Orthorhombic Ca3In2Bi4 from first principles

Ca3In2Bi4 was modelled from Ca3In2As4 (Pnnm) by replacing As by Bi.

Method
PBEsol: plane-wave DFT (VASP), gave the structure
SevenNet-0: machine-learned potential, relaxed for itself

Computing times, on virtual CPUs of a shared server
Method | k-points | One run
PBEsol (VASP) | 3×1×5 | 8.2 min on 2 CPUs
r2SCAN+rVV10 (VASP) | 3×1×5 | 36 min on 2 CPUs
SevenNet-0 | n/a | under 1 s on 1 CPU
One run is the wall time to compute the 18-atom cell from scratch, at fixed geometry with those k-points, plus any analysis of its bands, orbitals and charges, which differs between methods.

Properties
Property | PBEsol | SevenNet-0
Formation energy (eV/atom) | −0.542 | −0.565
Volume per atom (Å³) | 31.61 | 32.99
Bulk modulus (GPa) | n/a | 31

It has no band gap in PBEsol.

Stability
At 0 K, SevenNet-0 finds no imaginary vibration in a supercell of 72 atoms.

Structure
data_Ca3In2Bi4
_symmetry_space_group_name_H-M 'Pnnm'
_symmetry_Int_Tables_number 58
_cell_length_a 6.848
_cell_length_b 17.025
_cell_length_c 4.88
_cell_angle_alpha 90
_cell_angle_beta 90
_cell_angle_gamma 90
loop_
_atom_site_label
_atom_site_fract_x
_atom_site_fract_y
_atom_site_fract_z
Ca1 0.689 0.1939 0
Ca2 0 0 0
Bi1 0.273 0.4243 0
Bi2 0.1951 0.178 0
In1 0.1548 0.5924 0